Computed properties of Mn3HgS3Se (Pm)

This crystal was built from Cd3HgS3Se (Pm; itself made from CdS by substitution) by replacing Cd by Mn.

We optimised the atoms and lattice with plane-wave PBEsol in VASP, keeping the symmetry. For comparison we relaxed it with the machine-learned potential PET-OMat-S+D3(BJ).

Computing times, on virtual CPUs of a shared server
Method | k-points | One run
PBEsol (VASP) | 4×6×3 | 4.7 min on 2 CPUs
PET-OMat-S+D3(BJ) | n/a | under 1 s on 1 CPU
One run is the wall time to compute the 8-atom cell from scratch, at fixed geometry with those k-points, plus any analysis of its bands, orbitals and charges, which differs between methods.

The formation energy's elemental references include antiferromagnetic fcc Mn and the S8 molecule. The spins were started parallel, and another order may lie lower.

Method | Formation energy (eV/atom) | Spin moment per atom (μB) | Volume per atom (Å³) | Bulk modulus (GPa)
PBEsol | −0.297 | 1.87 | 22.97 | n/a
PET-OMat-S+D3(BJ) | −0.480 | n/a | 23.18 | 57

It has no band gap in PBEsol. Local-orbital PBE in the program SIESTA disagrees on the band gap, giving 0.34 eV.

At 0 K, PET-OMat-S+D3(BJ) finds no imaginary vibration in a supercell of 64 atoms.

The crystal is monoclinic (Pm). Its primitive cell in fractional coordinates:
a, b, c = 6.55, 4.033, 6.957 Å; α, β, γ = 90°, 89.88°, 90°
S 0.6243 0.5 0.8284
S 0.13 0 0.6849
S 0.5992 0 0.3383
Se 0.1387 0.5 0.1482
Mn 0.5216 0.5 0.1636
Mn 0.9929 0.5 0.8182
Mn 0.4982 0 0.6726
Hg 0.9871 0 0.3459

Hg has 2 S at 2.54 and 2 Se at 2.63 Å.